Computed properties of WMo5Cr2N8 (Cm)

The starting structure is that of MoN (P6_3mc), with 1/8 of the Mo replaced by W and 1/4 of the Mo replaced by Cr in one ordered arrangement.

Structure relaxed by PBEsol in our DFT code. Also run on that structure: r2SCAN (VASP).

Computing times, on virtual CPUs of a shared Intel Xeon (Granite Rapids) server
Method | k-points | One run
PBEsol (our DFT code) | 6×6×5 | 1.8 min on 2 CPUs
r2SCAN (VASP) | 6×6×5 | not given
HSE06 (our DFT code) | 3×3×3 | 4.4 min on 2 CPUs
One run is the wall time to compute the 16-atom cell from scratch, at fixed geometry with those k-points, plus any analysis of its bands, orbitals and charges, which differs between methods.

The properties listed below are for a state with no moment on Cr. The density of states is a broadened average over interpolated bands, and can be 20% or more from the value at the Fermi level itself.

The crystal is monoclinic (Cm). Its primitive cell in POSCAR format:
WMo5Cr2N8
1.0
4.8658 -2.8064 -0.0073
4.8658 2.8064 -0.0073
-0.0083 0 5.5106
N Cr Mo W
8 2 5 1
Direct
0.1682 0.1682 0.2716
0.3313 0.8386 0.7471
0.8386 0.3313 0.7471
0.1651 0.6632 0.2565
0.6632 0.1651 0.2565
0.8306 0.8306 0.7494
0.3304 0.3304 0.7613
0.6702 0.6702 0.2876
0.4917 0.0306 0.5057
0.0306 0.4917 0.5057
0.4906 0.4906 0.5095
0.9839 0.5042 0.0083
0.5042 0.9839 0.0083
0.5066 0.5066 0.0093
0.9914 0.9914 0.5109
0.0035 0.0035 0.0112

Method | Formation energy (eV/atom) | Volume per atom (Å³) | Density of states within 0.4 eV of E_F (states/eV per atom)
PBEsol | −0.576 | 9.41 | 0.46
r2SCAN | n/a | n/a | 0.42

It has no band gap in PBEsol, and the states at the Fermi level are mainly Mo d and Cr d.

The machine-learned potential MACE-MPA-0 relaxes the crystal into a higher symmetry, or very nearly so.